Relaxed structures: Mg8SeSTe6

A uniaxial stress strained Mg8SeSTe6 along [010]. Positive strain is tensile. Indices refer to the conventional cell of the ordered crystal (Pm). The atoms and the rest of the lattice relaxed, so that the only stress is the imposed one.

Mg8SeSTe6 (Pm), relaxed in r2SCAN+D3(BJ):
{"group": "Pm", "cell": {"a": 7.201, "b": 8.872, "c": 7.675, "beta": 90.01}, "sites": [["Mg", "1a", 0.0031, 0, 0.1458], ["Mg", "1a", 0.5305, 0, 0.8262], ["Mg", "1b", 0.0477, 0.5, 0.1716], ["Mg", "1b", 0.501, 0.5, 0.8663], ["Mg", "2c", 0.0018, 0.239, 0.6737], ["Mg", "2c", 0.5006, 0.2702, 0.3212], ["S", "1b", 0.3897, 0.5, 0.1704], ["Se", "1a", 0.8874, 0, 0.8293], ["Te", "1a", 0.3893, 0, 0.1627], ["Te", "1b", 0.8874, 0.5, 0.8433], ["Te", "2c", 0.3875, 0.2547, 0.668], ["Te", "2c", 0.8871, 0.2517, 0.3293]]}

Mg8SeSTe6 (Pm), relaxed in HISS:
{"group": "Pm", "cell": {"a": 7.222, "b": 8.906, "c": 7.707, "beta": 90.01}, "sites": [["Mg", "1a", 0.0028, 0, 0.1459], ["Mg", "1a", 0.5302, 0, 0.8261], ["Mg", "1b", 0.0478, 0.5, 0.1716], ["Mg", "1b", 0.5008, 0.5, 0.8665], ["Mg", "2c", 0.0016, 0.239, 0.6736], ["Mg", "2c", 0.5005, 0.2704, 0.3212], ["S", "1b", 0.3897, 0.5, 0.1703], ["Se", "1a", 0.8873, 0, 0.8294], ["Te", "1a", 0.3893, 0, 0.1625], ["Te", "1b", 0.8877, 0.5, 0.8435], ["Te", "2c", 0.3877, 0.2548, 0.668], ["Te", "2c", 0.8874, 0.2517, 0.3292]]}

Mg8SeSTe6 (Pm), -2% uniaxial strain along [010], relaxed in HSE06:
{"group": "Pm", "cell": {"a": 7.268, "b": 8.748, "c": 7.788, "beta": 90.01}, "sites": [["Mg", "1a", 0.4688, 0, 0.8255], ["Mg", "1a", 0.9969, 0, 0.1461], ["Mg", "1b", 0.4991, 0.5, 0.8662], ["Mg", "1b", 0.9513, 0.5, 0.172], ["Mg", "2c", 0.4982, 0.27, 0.321], ["Mg", "2c", 0.997, 0.2395, 0.6738], ["S", "1b", 0.6109, 0.5, 0.1672], ["Se", "1a", 0.1135, 0, 0.8328], ["Te", "1a", 0.612, 0, 0.1578], ["Te", "1b", 0.1137, 0.5, 0.8481], ["Te", "2c", 0.1136, 0.2517, 0.3334], ["Te", "2c", 0.6132, 0.255, 0.664]]}

Mg8SeSTe6 (Pm), -2% uniaxial strain along [010], relaxed in PBEsol:
{"group": "Pm", "cell": {"a": 7.235, "b": 8.726, "c": 7.766, "beta": 90.01}, "sites": [["Mg", "1a", 0.4689, 0, 0.825], ["Mg", "1a", 0.9971, 0, 0.1462], ["Mg", "1b", 0.4993, 0.5, 0.8662], ["Mg", "1b", 0.951, 0.5, 0.1724], ["Mg", "2c", 0.4984, 0.27, 0.3208], ["Mg", "2c", 0.9973, 0.2395, 0.674], ["S", "1b", 0.6105, 0.5, 0.1672], ["Se", "1a", 0.1133, 0, 0.833], ["Te", "1a", 0.6117, 0, 0.1577], ["Te", "1b", 0.1136, 0.5, 0.8485], ["Te", "2c", 0.1135, 0.2517, 0.3336], ["Te", "2c", 0.613, 0.2553, 0.6635]]}

Mg8SeSTe6 (Pm), -2% uniaxial strain along [010], relaxed in r2SCAN:
{"group": "Pm", "cell": {"a": 7.276, "b": 8.746, "c": 7.788, "beta": 90.01}, "sites": [["Mg", "1a", 0.4683, 0, 0.8254], ["Mg", "1a", 0.9968, 0, 0.1459], ["Mg", "1b", 0.4989, 0.5, 0.8661], ["Mg", "1b", 0.9514, 0.5, 0.1722], ["Mg", "2c", 0.498, 0.2699, 0.321], ["Mg", "2c", 0.9968, 0.2393, 0.6739], ["S", "1b", 0.6111, 0.5, 0.1672], ["Se", "1a", 0.1135, 0, 0.8329], ["Te", "1a", 0.6123, 0, 0.1575], ["Te", "1b", 0.1138, 0.5, 0.8482], ["Te", "2c", 0.1137, 0.2515, 0.3335], ["Te", "2c", 0.6134, 0.2549, 0.6639]]}

Mg8SeSTe6 (Pm), -2% uniaxial strain along [010], relaxed in r2SCAN+D3(BJ):
{"group": "Pm", "cell": {"a": 7.234, "b": 8.695, "c": 7.743, "beta": 90.01}, "sites": [["Mg", "1a", 0.4682, 0, 0.8253], ["Mg", "1a", 0.9967, 0, 0.1459], ["Mg", "1b", 0.4989, 0.5, 0.8661], ["Mg", "1b", 0.9512, 0.5, 0.1723], ["Mg", "2c", 0.4981, 0.2699, 0.3209], ["Mg", "2c", 0.9968, 0.2394, 0.6739], ["S", "1b", 0.611, 0.5, 0.1671], ["Se", "1a", 0.1135, 0, 0.833], ["Te", "1a", 0.6122, 0, 0.1574], ["Te", "1b", 0.1139, 0.5, 0.8484], ["Te", "2c", 0.1139, 0.2515, 0.3337], ["Te", "2c", 0.6134, 0.255, 0.6637]]}

Mg8SeSTe6 (Pm), -1% uniaxial strain along [010], relaxed in HSE06:
{"group": "Pm", "cell": {"a": 7.251, "b": 8.837, "c": 7.756, "beta": 90.0}, "sites": [["Mg", "1a", 0.003, 0, 0.1461], ["Mg", "1a", 0.5306, 0, 0.826], ["Mg", "1b", 0.0481, 0.5, 0.1717], ["Mg", "1b", 0.5008, 0.5, 0.8662], ["Mg", "2c", 0.0024, 0.2393, 0.6737], ["Mg", "2c", 0.5011, 0.2702, 0.3211], ["S", "1b", 0.3894, 0.5, 0.1688], ["Se", "1a", 0.887, 0, 0.8311], ["Te", "1a", 0.3887, 0, 0.1603], ["Te", "1b", 0.887, 0.5, 0.8457], ["Te", "2c", 0.3873, 0.2549, 0.666], ["Te", "2c", 0.8869, 0.2517, 0.3313]]}

Mg8SeSTe6 (Pm), -1% uniaxial strain along [010], relaxed in PBEsol:
{"group": "Pm", "cell": {"a": 7.217, "b": 8.815, "c": 7.732, "beta": 90.01}, "sites": [["Mg", "1a", 0.0028, 0, 0.146], ["Mg", "1a", 0.5304, 0, 0.8257], ["Mg", "1b", 0.0484, 0.5, 0.172], ["Mg", "1b", 0.5006, 0.5, 0.8664], ["Mg", "2c", 0.002, 0.2393, 0.6737], ["Mg", "2c", 0.5008, 0.2702, 0.321], ["S", "1b", 0.3899, 0.5, 0.1689], ["Se", "1a", 0.8872, 0, 0.8311], ["Te", "1a", 0.3891, 0, 0.1605], ["Te", "1b", 0.8871, 0.5, 0.8459], ["Te", "2c", 0.3875, 0.2551, 0.6658], ["Te", "2c", 0.887, 0.2517, 0.3313]]}

Mg8SeSTe6 (Pm), -1% uniaxial strain along [010], relaxed in r2SCAN:
{"group": "Pm", "cell": {"a": 7.26, "b": 8.835, "c": 7.755, "beta": 90.0}, "sites": [["Mg", "1a", 0.0031, 0, 0.1459], ["Mg", "1a", 0.5311, 0, 0.8258], ["Mg", "1b", 0.0481, 0.5, 0.1719], ["Mg", "1b", 0.501, 0.5, 0.8661], ["Mg", "2c", 0.0025, 0.2391, 0.6738], ["Mg", "2c", 0.5013, 0.2701, 0.3211], ["S", "1b", 0.3892, 0.5, 0.1687], ["Se", "1a", 0.8869, 0, 0.8311], ["Te", "1a", 0.3885, 0, 0.16], ["Te", "1b", 0.8868, 0.5, 0.8458], ["Te", "2c", 0.3871, 0.2548, 0.666], ["Te", "2c", 0.8867, 0.2516, 0.3314]]}

Mg8SeSTe6 (Pm), -1% uniaxial strain along [010], relaxed in r2SCAN+D3(BJ):
{"group": "Pm", "cell": {"a": 7.218, "b": 8.783, "c": 7.71, "beta": 90.0}, "sites": [["Mg", "1a", 0.0032, 0, 0.1459], ["Mg", "1a", 0.5312, 0, 0.8257], ["Mg", "1b", 0.0483, 0.5, 0.172], ["Mg", "1b", 0.501, 0.5, 0.8662], ["Mg", "2c", 0.0025, 0.2392, 0.6738], ["Mg", "2c", 0.5013, 0.2701, 0.3211], ["S", "1b", 0.3893, 0.5, 0.1687], ["Se", "1a", 0.8869, 0, 0.8312], ["Te", "1a", 0.3885, 0, 0.1601], ["Te", "1b", 0.8868, 0.5, 0.8459], ["Te", "2c", 0.3871, 0.2548, 0.6658], ["Te", "2c", 0.8866, 0.2516, 0.3315]]}

Mg8SeSTe6 (Pm), +1% uniaxial strain along [010], relaxed in HSE06:
{"group": "Pm", "cell": {"a": 7.215, "b": 9.016, "c": 7.689, "beta": 90.02}, "sites": [["Mg", "1a", 0.0027, 0, 0.146], ["Mg", "1a", 0.5293, 0, 0.8269], ["Mg", "1b", 0.0469, 0.5, 0.1711], ["Mg", "1b", 0.5006, 0.5, 0.8664], ["Mg", "2c", 0.0011, 0.239, 0.6734], ["Mg", "2c", 0.4998, 0.2705, 0.3214], ["S", "1b", 0.3901, 0.5, 0.172], ["Se", "1a", 0.8879, 0, 0.8275], ["Te", "1a", 0.3901, 0, 0.1653], ["Te", "1b", 0.8883, 0.5, 0.8408], ["Te", "2c", 0.3883, 0.2546, 0.6701], ["Te", "2c", 0.8879, 0.2518, 0.327]]}

Mg8SeSTe6 (Pm), +1% uniaxial strain along [010], relaxed in PBEsol:
{"group": "Pm", "cell": {"a": 7.179, "b": 8.993, "c": 7.661, "beta": 90.03}, "sites": [["Mg", "1a", 0.0026, 0, 0.1456], ["Mg", "1a", 0.5291, 0, 0.8271], ["Mg", "1b", 0.0472, 0.5, 0.171], ["Mg", "1b", 0.5003, 0.5, 0.8669], ["Mg", "2c", 0.0005, 0.239, 0.6731], ["Mg", "2c", 0.4993, 0.2705, 0.3217], ["S", "1b", 0.3906, 0.5, 0.1726], ["Se", "1a", 0.8882, 0, 0.8269], ["Te", "1a", 0.3907, 0, 0.1663], ["Te", "1b", 0.8885, 0.5, 0.8403], ["Te", "2c", 0.3885, 0.2548, 0.6705], ["Te", "2c", 0.888, 0.2518, 0.3264]]}

Mg8SeSTe6 (Pm), +1% uniaxial strain along [010], relaxed in r2SCAN:
{"group": "Pm", "cell": {"a": 7.226, "b": 9.014, "c": 7.687, "beta": 90.02}, "sites": [["Mg", "1a", 0.0029, 0, 0.1457], ["Mg", "1a", 0.5299, 0, 0.8268], ["Mg", "1b", 0.0469, 0.5, 0.1712], ["Mg", "1b", 0.5008, 0.5, 0.8664], ["Mg", "2c", 0.0012, 0.2389, 0.6735], ["Mg", "2c", 0.5, 0.2705, 0.3214], ["S", "1b", 0.3899, 0.5, 0.172], ["Se", "1a", 0.8877, 0, 0.8274], ["Te", "1a", 0.3898, 0, 0.1651], ["Te", "1b", 0.8881, 0.5, 0.8408], ["Te", "2c", 0.388, 0.2545, 0.6702], ["Te", "2c", 0.8877, 0.2517, 0.3271]]}

Mg8SeSTe6 (Pm), +1% uniaxial strain along [010], relaxed in r2SCAN+D3(BJ):
{"group": "Pm", "cell": {"a": 7.184, "b": 8.961, "c": 7.64, "beta": 90.03}, "sites": [["Mg", "1a", 0.003, 0, 0.1457], ["Mg", "1a", 0.5299, 0, 0.8268], ["Mg", "1b", 0.0471, 0.5, 0.1713], ["Mg", "1b", 0.5009, 0.5, 0.8665], ["Mg", "2c", 0.0012, 0.2389, 0.6735], ["Mg", "2c", 0.4999, 0.2704, 0.3215], ["S", "1b", 0.39, 0.5, 0.1722], ["Se", "1a", 0.8878, 0, 0.8273], ["Te", "1a", 0.39, 0, 0.1655], ["Te", "1b", 0.8881, 0.5, 0.8406], ["Te", "2c", 0.388, 0.2546, 0.6703], ["Te", "2c", 0.8876, 0.2517, 0.3269]]}

Mg8SeSTe6 (Pm), +2% uniaxial strain along [010], relaxed in HSE06:
{"group": "Pm", "cell": {"a": 7.197, "b": 9.105, "c": 7.654, "beta": 90.04}, "sites": [["Mg", "1a", 0.0026, 0, 0.1458], ["Mg", "1a", 0.5287, 0, 0.8274], ["Mg", "1b", 0.0464, 0.5, 0.1708], ["Mg", "1b", 0.5004, 0.5, 0.8665], ["Mg", "2c", 0.0004, 0.2389, 0.6732], ["Mg", "2c", 0.4991, 0.2707, 0.3217], ["S", "1b", 0.3904, 0.5, 0.1737], ["Se", "1a", 0.8883, 0, 0.8255], ["Te", "1a", 0.3908, 0, 0.168], ["Te", "1b", 0.8889, 0.5, 0.8382], ["Te", "2c", 0.3888, 0.2544, 0.6724], ["Te", "2c", 0.8884, 0.2518, 0.3248]]}

Mg8SeSTe6 (Pm), +2% uniaxial strain along [010], relaxed in PBEsol:
{"group": "Pm", "cell": {"a": 7.159, "b": 9.082, "c": 7.624, "beta": 90.05}, "sites": [["Mg", "1a", 0.0025, 0, 0.1453], ["Mg", "1a", 0.5285, 0, 0.8278], ["Mg", "1b", 0.0465, 0.5, 0.1705], ["Mg", "1b", 0.5002, 0.5, 0.8672], ["Mg", "2c", 0.4985, 0.2707, 0.3221], ["Mg", "2c", 0.9998, 0.2389, 0.6727], ["S", "1b", 0.391, 0.5, 0.1746], ["Se", "1a", 0.8887, 0, 0.8247], ["Te", "1a", 0.3915, 0, 0.1693], ["Te", "1b", 0.8893, 0.5, 0.8374], ["Te", "2c", 0.3891, 0.2546, 0.673], ["Te", "2c", 0.8886, 0.2518, 0.3238]]}

Mg8SeSTe6 (Pm), +2% uniaxial strain along [010], relaxed in r2SCAN:
{"group": "Pm", "cell": {"a": 7.208, "b": 9.103, "c": 7.651, "beta": 90.03}, "sites": [["Mg", "1a", 0.0028, 0, 0.1456], ["Mg", "1a", 0.5293, 0, 0.8273], ["Mg", "1b", 0.0463, 0.5, 0.1709], ["Mg", "1b", 0.5007, 0.5, 0.8665], ["Mg", "2c", 0.0006, 0.2387, 0.6734], ["Mg", "2c", 0.4993, 0.2706, 0.3217], ["S", "1b", 0.3902, 0.5, 0.1738], ["Se", "1a", 0.8882, 0, 0.8255], ["Te", "1a", 0.3905, 0, 0.1678], ["Te", "1b", 0.8887, 0.5, 0.8382], ["Te", "2c", 0.3885, 0.2544, 0.6725], ["Te", "2c", 0.8882, 0.2517, 0.3248]]}

Mg8SeSTe6 (Pm), +2% uniaxial strain along [010], relaxed in r2SCAN+D3(BJ):
{"group": "Pm", "cell": {"a": 7.166, "b": 9.049, "c": 7.603, "beta": 90.04}, "sites": [["Mg", "1a", 0.0029, 0, 0.1455], ["Mg", "1a", 0.5293, 0, 0.8274], ["Mg", "1b", 0.0465, 0.5, 0.1708], ["Mg", "1b", 0.5008, 0.5, 0.8667], ["Mg", "2c", 0.0005, 0.2388, 0.6732], ["Mg", "2c", 0.4991, 0.2706, 0.3218], ["S", "1b", 0.3904, 0.5, 0.1741], ["Se", "1a", 0.8883, 0, 0.8252], ["Te", "1a", 0.3907, 0, 0.1684], ["Te", "1b", 0.8888, 0.5, 0.8378], ["Te", "2c", 0.3885, 0.2544, 0.6727], ["Te", "2c", 0.8881, 0.2518, 0.3244]]}

Mg8SeSTe6 (Pm), +2% uniaxial strain along [010], relaxed in HISS:
{"group": "Pm", "cell": {"a": 7.186, "b": 9.084, "c": 7.638, "beta": 90.04}, "sites": [["Mg", "1a", 0.0025, 0, 0.1458], ["Mg", "1a", 0.529, 0, 0.8269], ["Mg", "1b", 0.0466, 0.5, 0.1711], ["Mg", "1b", 0.5006, 0.5, 0.8666], ["Mg", "2c", 0.0003, 0.2388, 0.6734], ["Mg", "2c", 0.4991, 0.2708, 0.3215], ["S", "1b", 0.3904, 0.5, 0.1736], ["Se", "1a", 0.8882, 0, 0.8257], ["Te", "1a", 0.3908, 0, 0.1676], ["Te", "1b", 0.889, 0.5, 0.8385], ["Te", "2c", 0.3887, 0.2545, 0.6723], ["Te", "2c", 0.8884, 0.2518, 0.3249]]}

Mg8SeSTe6 (Pm), +2% uniaxial strain along [010], other dimensions held, relaxed in HSE06:
{"group": "Pm", "cell": {"a": 7.233, "b": 9.105, "c": 7.723, "beta": 90.01}, "sites": [["Mg", "1a", 0.0023, 0, 0.1461], ["Mg", "1a", 0.5288, 0, 0.827], ["Mg", "1b", 0.0463, 0.5, 0.171], ["Mg", "1b", 0.5002, 0.5, 0.8662], ["Mg", "2c", 0.0007, 0.239, 0.6735], ["Mg", "2c", 0.4994, 0.2706, 0.3214], ["S", "1b", 0.3902, 0.5, 0.1724], ["Se", "1a", 0.8882, 0, 0.827], ["Te", "1a", 0.3905, 0, 0.166], ["Te", "1b", 0.8887, 0.5, 0.84], ["Te", "2c", 0.3888, 0.2545, 0.6708], ["Te", "2c", 0.8885, 0.2518, 0.3264]]}

Mg8SeSTe6 (Pm), +2% uniaxial strain along [010], other dimensions held, relaxed in PBEsol:
{"group": "Pm", "cell": {"a": 7.199, "b": 9.082, "c": 7.697, "beta": 90.02}, "sites": [["Mg", "1a", 0.0022, 0, 0.1456], ["Mg", "1a", 0.5286, 0, 0.8273], ["Mg", "1b", 0.0465, 0.5, 0.1708], ["Mg", "1b", 0.5, 0.5, 0.8668], ["Mg", "2c", 0.0002, 0.239, 0.6732], ["Mg", "2c", 0.4989, 0.2707, 0.3216], ["S", "1b", 0.3907, 0.5, 0.173], ["Se", "1a", 0.8885, 0, 0.8264], ["Te", "1a", 0.3911, 0, 0.1669], ["Te", "1b", 0.889, 0.5, 0.8395], ["Te", "2c", 0.389, 0.2547, 0.6713], ["Te", "2c", 0.8886, 0.2518, 0.3258]]}

Mg8SeSTe6 (Pm), +2% uniaxial strain along [010], other dimensions held, relaxed in r2SCAN:
{"group": "Pm", "cell": {"a": 7.243, "b": 9.103, "c": 7.722, "beta": 90.01}, "sites": [["Mg", "1a", 0.0025, 0, 0.1457], ["Mg", "1a", 0.5293, 0, 0.827], ["Mg", "1b", 0.0463, 0.5, 0.1711], ["Mg", "1b", 0.5005, 0.5, 0.8663], ["Mg", "2c", 0.0009, 0.2388, 0.6735], ["Mg", "2c", 0.4996, 0.2706, 0.3215], ["S", "1b", 0.39, 0.5, 0.1725], ["Se", "1a", 0.8881, 0, 0.8268], ["Te", "1a", 0.3902, 0, 0.1658], ["Te", "1b", 0.8886, 0.5, 0.84], ["Te", "2c", 0.3885, 0.2544, 0.671], ["Te", "2c", 0.8883, 0.2517, 0.3264]]}

Mg8SeSTe6 (Pm), +2% uniaxial strain along [010], other dimensions held, relaxed in r2SCAN+D3(BJ):
{"group": "Pm", "cell": {"a": 7.201, "b": 9.049, "c": 7.675, "beta": 90.01}, "sites": [["Mg", "1a", 0.0026, 0, 0.1457], ["Mg", "1a", 0.5293, 0, 0.8269], ["Mg", "1b", 0.0464, 0.5, 0.1711], ["Mg", "1b", 0.5005, 0.5, 0.8664], ["Mg", "2c", 0.0007, 0.2388, 0.6735], ["Mg", "2c", 0.4994, 0.2705, 0.3214], ["S", "1b", 0.3902, 0.5, 0.1727], ["Se", "1a", 0.8882, 0, 0.8267], ["Te", "1a", 0.3904, 0, 0.1662], ["Te", "1b", 0.8886, 0.5, 0.8398], ["Te", "2c", 0.3885, 0.2545, 0.671], ["Te", "2c", 0.8882, 0.2517, 0.3262]]}
